Computed properties of Li2Pb (Fd-3m)

Li2Pb was modelled from Au2Bi (Fd-3m) by replacing Bi by Pb, then replacing Au by Ga, then replacing Ga by Li.

PBE: plane-wave DFT (VASP), gave the structure
PET-OMat-S: machine-learned potential, relaxed for itself
LDA: plane-wave DFT (GPAW), relaxed for itself

Computing times, on virtual CPUs of a shared server
Method | k-points | One run
PBE (VASP) | 8×8×8 | not given
LDA (GPAW) | 8×8×8 | 79 s on 2 CPUs
r2SCAN (GPAW) | 8×8×8 | 1.7 min on 2 CPUs
PET-OMat-S | n/a | under 1 s on 1 CPU
One run is the wall time to compute the 6-atom cell from scratch, at fixed geometry with those k-points, plus any analysis of its bands, orbitals and charges, which differs between methods.

A machine-learned potential finds that this structure, once disturbed, distorts and gains at least 99 meV per atom. The density of states is a broadened average over interpolated bands, and can be 20% or more from the value at the Fermi level itself. PBE: This metal's shear constants change too much with the k-mesh or smearing to give.

The crystal is cubic (Fd-3m). Its primitive cell in JSON:
{"lattice_angstrom": [[0.0, 3.9936, 3.9936], [3.9936, 0.0, 3.9936], [3.9936, 3.9936, 0.0]], "species": ["Li", "Li", "Li", "Li", "Pb", "Pb"], "fractional": [[0.625, 0.625, 0.125], [0.625, 0.125, 0.625], [0.625, 0.625, 0.625], [0.125, 0.625, 0.625], [0.0, 0.0, 0.0], [0.25, 0.25, 0.25]]}

Formation energy (eV/atom): PBE gives −0.153, PET-OMat-S gives −0.169, LDA gives −0.188
Volume per atom (Å³): PBE gives 21.23, PET-OMat-S gives 21.31, LDA gives 19.37
Bulk modulus (GPa): PBE gives 25, PET-OMat-S gives 26, LDA gives 31
Density of states at E_F (states/eV per atom): PBE gives 0.45, LDA gives 0.45
Highest phonon at Γ (cm⁻¹): PBE gives 448, PET-OMat-S gives 449, LDA gives 491

It has no band gap in PBE, and the states at the Fermi level are mainly Pb p and Li p.

At 0 K, PBE finds it unstable, with imaginary vibration at the zone centre (down to 77i cm⁻¹).